Relaxed structures: Bi2Ge3O9

In Bi2Ge3O9, one Ge atom in 6 was replaced by Si, Ga or In. All runs used one cell of 28 atoms, in which the atoms and the lattice relaxed.

Si substituting for Ge in Bi2Ge3O9 (P63/m), 1 in 6, relaxed in r2SCAN:
28
Lattice="6.9289 -0.017 0 -3.4792 6.0931 0 0 0 9.8356" pbc="T T T"
Bi -0.013 4.044 0.282
O 5.212 2.107 1.015
O 2.551 3.51 0.998
O 2.655 0.517 1.112
Si 1.77 0.418 2.459
Ge 5.7 1.279 2.459
O 0.531 1.483 2.459
Ge 2.986 4.329 2.459
O -2.3 4.966 2.459
O 1.819 5.668 2.459
O 2.655 0.517 3.806
O 5.212 2.107 3.903
O 2.551 3.51 3.919
Bi -0.013 4.044 4.636
Bi 3.446 1.99 5.151
O 0.928 2.599 5.919
O -1.73 3.962 5.923
O 0.728 5.606 5.916
O 1.606 0.401 7.377
O 5.743 1.211 7.377
Ge 0.479 1.773 7.377
O 2.963 4.464 7.377
Ge -2.218 4.772 7.377
Ge 1.662 5.634 7.377
O 0.928 2.599 8.834
O -1.73 3.962 8.83
O 0.728 5.606 8.837
Bi 3.446 1.99 9.603

Si substituting for Ge in Bi2Ge3O9 (P63/m), 1 in 6, relaxed in PBEsol:
28
Lattice="6.8791 -0.0174 0 -3.4547 6.0533 0 0 0 9.9146" pbc="T T T"
Bi -0.012 4.023 0.296
O 5.192 2.128 1.024
O 2.489 3.483 1.006
O 2.662 0.478 1.12
Si 1.777 0.398 2.479
Ge 5.659 1.285 2.479
O 0.548 1.484 2.479
Ge 2.948 4.287 2.479
O -2.27 4.898 2.479
O 1.772 5.632 2.479
O 2.662 0.478 3.838
O 5.192 2.128 3.934
O 2.489 3.483 3.952
Bi -0.012 4.023 4.662
Bi 3.422 1.976 5.203
O 0.959 2.587 5.965
O -1.735 3.903 5.97
O 0.7 5.604 5.964
O 1.626 0.399 7.436
O 5.685 1.237 7.436
Ge 0.488 1.776 7.436
O 2.922 4.412 7.436
Ge -2.2 4.726 7.436
Ge 1.635 5.608 7.436
O 0.959 2.587 8.907
O -1.735 3.903 8.902
O 0.7 5.604 8.908
Bi 3.422 1.976 9.669

Ga substituting for Ge in Bi2Ge3O9 (P63/m), 1 in 6, spin-polarized, relaxed in r2SCAN:
28
Lattice="6.9979 0.0322 0 -3.471 5.9361 0 0 0 9.9766" pbc="T T T"
Bi -0.011 4.02 0.306
O 2.757 0.381 0.954
O 5.204 2.131 1.021
O 2.498 3.382 1.043
Ga 1.766 0.456 2.494
Ge 5.744 1.359 2.494
O 0.447 1.702 2.494
Ge 3.022 4.211 2.494
O -2.319 4.651 2.494
O 1.887 5.581 2.494
O 2.498 3.382 3.945
O 2.757 0.381 4.034
O 5.204 2.131 3.968
Bi -0.011 4.02 4.682
Bi 3.478 1.957 5.237
O 0.989 2.587 6.019
O -1.688 3.847 6.021
O 0.824 5.518 6.025
O 1.667 0.408 7.482
O 5.87 1.245 7.482
Ge 0.531 1.772 7.482
O 3.071 4.36 7.482
Ge -2.181 4.636 7.482
Ge 1.77 5.527 7.482
O 0.989 2.587 8.946
O -1.688 3.847 8.944
O 0.824 5.518 8.94
Bi 3.478 1.957 9.728

Ga substituting for Ge in Bi2Ge3O9 (P63/m), 1 in 6, spin-polarized, relaxed in PBEsol:
28
Lattice="6.9439 0.0291 0 -3.4467 5.8902 0 0 0 10.0635" pbc="T T T"
Bi -0.016 3.977 0.323
O 2.748 0.356 0.965
O 5.183 2.15 1.025
O 2.442 3.361 1.048
Ga 1.767 0.457 2.516
Ge 5.699 1.371 2.516
O 0.464 1.73 2.516
Ge 2.983 4.173 2.516
O -2.29 4.599 2.516
O 1.836 5.545 2.516
O 5.183 2.15 4.006
O 2.442 3.361 3.984
O 2.748 0.356 4.067
Bi -0.016 3.977 4.709
Bi 3.448 1.943 5.295
O 1.021 2.562 6.069
O -1.696 3.773 6.071
O 0.793 5.498 6.076
O 1.693 0.394 7.548
O 5.814 1.255 7.548
Ge 0.546 1.761 7.548
O 3.026 4.288 7.548
Ge -2.163 4.574 7.548
Ge 1.736 5.482 7.548
O 1.021 2.562 9.026
O -1.696 3.773 9.024
O 0.793 5.498 9.019
Bi 3.448 1.943 9.801

In substituting for Ge in Bi2Ge3O9 (P63/m), 1 in 6, relaxed in r2SCAN:
28
Lattice="7.1425 0.0397 -0.023 -3.5388 5.7761 0.0479 -0.0334 0.0654 10.128" pbc="T T T"
Bi 0.125 4.001 0.313
O 2.619 0.319 0.722
O 2.458 3.515 0.867
O 4.572 2.159 1.491
O 0.105 1.87 2.07
Ge 3.084 4.057 2.443
In 1.815 0.829 2.57
Ge 5.672 1.356 2.565
O 1.863 5.382 2.636
O -2.515 4.664 2.813
O 2.551 2.809 3.586
O 5.468 1.969 4.199
O 2.86 0.282 4.26
Bi -0.092 3.938 4.835
Bi 3.638 1.887 5.351
O 1.122 2.543 6.099
O -1.694 3.775 6.218
O 0.896 5.392 6.232
O 6.124 1.275 7.517
Ge 0.638 1.777 7.573
O 1.78 0.422 7.697
O 3.209 4.265 7.699
Ge -2.173 4.5 7.717
Ge 1.897 5.432 7.651
O 1.065 2.654 9.015
O 0.954 5.546 9.121
O -1.655 3.666 9.151
Bi 3.427 2.023 9.8

In substituting for Ge in Bi2Ge3O9 (P63/m), 1 in 6, relaxed in PBEsol:
28
Lattice="7.0795 0.0642 -0.0274 -3.4873 5.7074 0.0623 -0.039 0.0856 10.2028" pbc="T T T"
Bi 0.147 3.972 0.345
O 2.575 0.315 0.717
O 2.415 3.528 0.856
O 4.406 2.214 1.608
O 0.085 1.911 2.027
Ge 3.103 4.007 2.446
In 1.813 0.87 2.573
Ge 5.606 1.393 2.589
O 1.856 5.349 2.625
O -2.451 4.634 2.877
O 2.474 2.823 3.632
O 5.478 1.993 4.247
O 2.866 0.294 4.256
Bi -0.073 3.88 4.858
Bi 3.613 1.885 5.404
O 1.181 2.507 6.138
O -1.681 3.708 6.266
O 0.874 5.363 6.3
O 6.075 1.308 7.537
Ge 0.665 1.766 7.628
Ge 1.886 5.394 7.723
O 1.812 0.408 7.79
O 3.184 4.195 7.772
Ge -2.127 4.417 7.794
O 1.099 2.66 9.07
O -1.65 3.569 9.25
O 0.962 5.555 9.211
Bi 3.383 2.052 9.861
